Relaxed structures: LiAsO3

In LiAsO3, one O atom in 24 was replaced by N, P or Cl. All runs used one cell of 40 atoms, in which the atoms and the lattice relaxed.

LiAsO3 (R-3), relaxed in r2SCAN (VASP):
{"group": "R-3", "cell": {"a": 4.818, "c": 14.148}, "sites": [["As", "6c", 0, 0, 0.3386], ["Li", "6c", 0, 0, 0.1337], ["O", "18f", 0.0082, 0.6321, 0.9271]]}

N substituting for O in LiAsO3 (R-3), 1 in 24, spin-polarized, relaxed in r2SCAN (VASP):
40
Lattice="4.7853 -2.7714 4.6834 -0.0328 5.5939 4.7467 -4.8555 -2.774 4.7531" pbc="T T T"
Li 0.01 -0.012 1.901
O 0.823 -1.187 3.67
O -1.532 -0.139 3.706
O 0.562 1.381 3.691
As 2.371 -1.37 4.612
As -2.452 -1.391 4.667
As -0.044 2.803 4.662
As -0.044 0.017 4.799
O 1.771 -2.727 5.735
O 3.853 -1.23 5.732
O 1.514 -0.155 5.729
O -3.055 -2.747 5.786
O -0.947 -1.241 5.765
O -3.299 -0.168 5.791
O -0.658 1.441 5.764
O 1.446 2.944 5.762
O -0.9 4.017 5.778
Li -0.003 -2.815 6.601
Li 2.377 1.408 6.625
Li -2.446 1.413 6.68
Li 2.43 -1.362 7.405
Li -2.494 -1.358 7.561
Li -0.077 2.83 7.558
O 0.782 -4.017 8.431
O -1.557 -2.888 8.417
N 0.607 -1.388 8.401
O -1.624 0.215 8.439
O 3.195 0.227 8.393
O 2.959 2.801 8.409
O -3.972 1.279 8.461
O 0.838 1.336 8.451
O -1.864 2.777 8.459
As -0.075 0.048 9.399
As -0.075 -2.753 9.538
As 2.337 1.44 9.512
As -2.49 1.423 9.562
O -0.695 -1.326 10.526
O 1.43 0.179 10.478
O -0.942 1.241 10.515
Li -0.12 0.027 12.288

P substituting for O in LiAsO3 (R-3), 1 in 24, spin-polarized, relaxed in r2SCAN (VASP) (doubtful: the cells may differ in a second way, such as a distortion that only some of them made, so their differences needn't come from the stated change):
40
Lattice="4.3776 -2.3764 4.3271 -0.3891 6.1089 5.5259 -5.2749 -2.4424 5.2046" pbc="T T T"
Li 0.154 -0.133 1.754
O 0.327 -0.67 3.753
O -0.03 1.939 4.057
O -2.063 0.277 4.172
As 1.946 -0.956 4.59
As -2.873 -1.084 5.144
As -0.481 0.426 5.062
As -0.461 3.268 5.29
O 1.442 -2.386 5.647
O 3.525 -0.854 5.597
O 1.181 0.225 5.824
O -1.233 -0.965 6.008
O -3.41 -2.568 6.103
O -1.01 1.756 6.223
O 1.141 3.325 6.161
O -3.655 0.032 6.416
Li -0.263 -2.588 6.552
O -1.244 4.399 6.555
Li 2.118 1.818 6.737
Li -2.725 1.735 7.175
Li 2.443 -0.597 7.346
Li -3.517 -0.447 8.414
P -0.07 -0.401 8.427
Li -1.078 3.868 8.54
O -0.088 -3.278 8.606
O 2.335 1.233 8.735
O -2.515 -2.087 8.867
O 2.117 3.812 9.033
O -2.534 1.176 9.169
O -0.089 2.399 9.193
O -4.93 2.171 9.539
O -2.72 3.727 9.512
As -0.9 -1.989 9.819
As 1.517 2.365 10.011
As -0.871 0.912 10.07
As -3.33 2.254 10.423
O -1.429 -0.646 10.996
O 0.742 1.029 10.998
O -1.72 1.941 11.334
Li -1.476 1.367 13.3

P substituting for O in LiAsO3 (R-3), 1 in 24, spin-polarized, relaxed in PBEsol (VASP) (doubtful: the cells may differ in a second way, such as a distortion that only some of them made, so their differences needn't come from the stated change):
40
Lattice="4.3791 -2.3812 4.3188 -0.4122 6.1493 5.554 -5.3246 -2.4509 5.2412" pbc="T T T"
Li 0.154 -0.128 1.736
O 0.298 -0.664 3.765
O -0.057 1.954 4.074
O -2.102 0.292 4.205
As 1.937 -0.956 4.595
As -0.502 0.434 5.096
As -2.915 -1.082 5.181
As -0.485 3.293 5.32
O 3.528 -0.851 5.599
O 1.437 -2.396 5.664
O 1.174 0.225 5.858
O -3.449 -2.578 6.142
O -1.256 -0.965 6.06
O 1.131 3.354 6.188
O -1.023 1.77 6.272
O -3.698 0.036 6.463
Li -0.271 -2.613 6.561
O -1.27 4.426 6.596
Li 2.106 1.839 6.737
Li -2.766 1.745 7.189
Li 2.448 -0.594 7.353
P -0.106 -0.381 8.434
Li -3.588 -0.439 8.473
O -0.135 -3.273 8.618
Li -1.129 3.91 8.593
O 2.296 1.246 8.749
O -2.582 -2.084 8.892
O 2.079 3.844 9.048
O -2.597 1.2 9.196
O -0.138 2.426 9.215
O -5.009 2.196 9.587
O -2.781 3.769 9.555
As -0.951 -1.976 9.84
As 1.479 2.388 10.036
As -0.922 0.925 10.1
As -3.392 2.281 10.469
O -1.482 -0.637 11.04
O 0.706 1.045 11.038
O -1.77 1.962 11.383
Li -1.554 1.402 13.361

Cl substituting for O in LiAsO3 (R-3), 1 in 24, spin-polarized, relaxed in r2SCAN (VASP) (doubtful: the cells may differ in a second way, such as a distortion that only some of them made, so their differences needn't come from the stated change):
40
Lattice="4.4774 -2.4502 4.4165 -0.3302 6.0668 5.4341 -5.2237 -2.4956 5.1449" pbc="T T T"
Li 0.133 -0.148 1.782
O 0.422 -0.762 3.735
O 0.12 1.869 4.017
O -1.973 0.233 4.097
As 2.003 -1.062 4.63
As -0.4 0.368 5.005
As -2.777 -1.114 5.087
As -0.373 3.206 5.2
O 1.481 -2.494 5.675
O 3.555 -0.973 5.722
O 1.239 0.141 5.825
O -1.144 -1.035 5.913
O -3.378 -2.588 6.053
O -0.943 1.719 6.143
O 1.203 3.308 6.134
O -3.505 -0.049 6.397
O -1.2 4.337 6.456
Li -0.215 -2.571 6.676
Li 2.157 1.786 6.724
Li -2.661 1.653 7.097
Li 2.359 -0.645 7.49
Li -3.274 -0.619 8.328
Cl -0.018 -0.374 8.312
Li -0.921 3.731 8.444
O 0.11 -3.38 8.619
O 2.529 1.09 8.711
O -2.365 -2.284 8.844
O 2.276 3.652 9.003
O -2.34 1.073 9.135
O 0.059 2.231 9.146
O -4.771 2.054 9.398
O -2.595 3.616 9.378
As -0.769 -2.221 9.893
As 1.685 2.213 9.977
As -0.759 0.87 10.1
As -3.208 2.181 10.341
O 0.871 0.866 10.93
O -1.313 -0.598 10.962
O -1.594 1.937 11.302
Li -1.235 1.202 13.23

Cl substituting for O in LiAsO3 (R-3), 1 in 24, spin-polarized, relaxed in PBEsol (VASP) (doubtful: the cells may differ in a second way, such as a distortion that only some of them made, so their differences needn't come from the stated change):
40
Lattice="4.4767 -2.4498 4.4094 -0.3532 6.1074 5.4718 -5.2785 -2.5027 5.1887" pbc="T T T"
Li 0.135 -0.141 1.785
O 0.389 -0.753 3.753
O 0.082 1.887 4.035
O -2.014 0.245 4.127
As 1.993 -1.053 4.643
As -0.43 0.376 5.041
As -2.825 -1.11 5.122
As -0.397 3.232 5.238
O 1.47 -2.501 5.692
O 3.545 -0.965 5.735
O 1.221 0.145 5.869
O -1.18 -1.03 5.966
O -3.424 -2.594 6.097
O -0.963 1.736 6.195
O 1.196 3.333 6.168
O -3.56 -0.032 6.441
O -1.223 4.365 6.508
Li -0.225 -2.587 6.67
Li 2.154 1.8 6.73
Li -2.696 1.668 7.105
Li 2.371 -0.635 7.495
Li -3.366 -0.6 8.4
Cl -0.064 -0.369 8.368
Li -0.975 3.772 8.514
O 0.06 -3.369 8.629
O 2.49 1.118 8.732
O -2.449 -2.266 8.883
O 2.236 3.696 9.028
O -2.402 1.095 9.179
O 0.006 2.26 9.179
O -2.658 3.653 9.436
O -4.851 2.079 9.459
As -0.825 -2.195 9.926
As 1.648 2.246 10.013
As -0.808 0.893 10.148
As -3.274 2.209 10.405
O -1.354 -0.593 11.018
O 0.834 0.891 10.983
O -1.648 1.958 11.371
Li -1.316 1.235 13.313
